WTiPt2 (Cmmm)

WTiPt2 was modelled from WMoPt2 (Cmmm) by replacing Mo by Ti.

Method
r2SCAN: meta-GGA DFT (VASP), gave the structure
PBEsol: plane-wave DFT (VASP), relaxed for itself
optB86b-vdW+SOC: plane-wave DFT (VASP), at the r2SCAN geometry
RPA@r2SCAN: random-phase approximation (VASP), at the r2SCAN geometry

Computing times, on virtual CPUs of a shared Intel Xeon server
Method | k-points | One run
r2SCAN (VASP) | 8×8×13 | not given
r2SCAN (GPAW) | 8×8×13 | 6.7 min on 2 CPUs
PBEsol (VASP) | 8×8×13 | not given
optB86b-vdW+SOC (VASP) | 8×8×13 | not given
rSCAN (VASP) | 8×8×13 | not given
RPA@r2SCAN (VASP) | n/a | not given
One run is the wall time to compute the 4-atom cell from scratch, at fixed geometry with those k-points, plus any analysis of its bands, orbitals and charges, which differs between methods. The RPA's time for a cell covers about twenty starts of its program, on the primitive cell and several k-meshes, which count as one run.

The RPA's numerical error is about 5 meV per atom in a crystal with a clear gap and 15 in one without, or at times three times that, so it doesn't resolve smaller differences. The density of states is a broadened average over interpolated bands, and can be 20% or more from the value at the Fermi level itself.

Structure
The crystal is orthorhombic (Cmmm). Its primitive cell in fractional coordinates:
a, b, c = 4.876, 4.876, 2.753 Å; α, β, γ = 90°, 90°, 111.47°
Ti 0.5 0.5 0
W 0 0 0
Pt 0 0.5 0.5
Pt 0.5 0 0.5

Properties
Property | Method and value
Formation energy (eV/atom) | r2SCAN gives −0.610, PBEsol gives −0.609, RPA@r2SCAN gives −0.583
Volume per atom (Å³) | r2SCAN gives 15.23, PBEsol gives 14.94
Bulk modulus (GPa) | r2SCAN gives 270, PBEsol gives 276
Density of states at E_F (states/eV per atom) | r2SCAN gives 0.56, PBEsol gives 0.60, optB86b-vdW+SOC gives 0.63
Shear modulus (GPa) | r2SCAN gives 138, PBEsol gives 144
Debye temperature from elasticity (K) | r2SCAN gives 381, PBEsol gives 388

It has no band gap in r2SCAN, and the states at the Fermi level are mainly W d, Ti d and Pt d. The force field EAM disagrees on the shear modulus, giving 29 GPa. The machine-learned potential SevenNet-l3i5 disagrees on the shear modulus, giving 80 GPa.

Stability
At 0 K, PBEsol finds no imaginary vibration at the zone centre.